Relaxed structures: AuGaTe2

In AuGaTe2, every Ga atom was replaced by Al or In. Each began in the structure of AuGaTe2, and the atoms and the lattice relaxed within its symmetry.

AuInTe2 (P-6m2), held on the lattice of AuGaTe2, relaxed in PBE+D3(BJ) (VASP) (doubtful: the cells may differ in a second way, such as a distortion that only some of them made, so their differences needn't come from the stated change):
{"group": "P-6m2", "cell": {"a": 4.591, "c": 20.57}, "sites": [["Au", "1f", "2/3", "1/3", 0.5], ["Au", "2i", "2/3", "1/3", 0.1598], ["In", "1a", 0, 0, 0], ["In", "2g", 0, 0, 0.3573], ["Te", "1b", 0, 0, 0.5], ["Te", "1e", "2/3", "1/3", 0], ["Te", "2h", "1/3", "2/3", 0.1375], ["Te", "2h", "1/3", "2/3", 0.299]]}
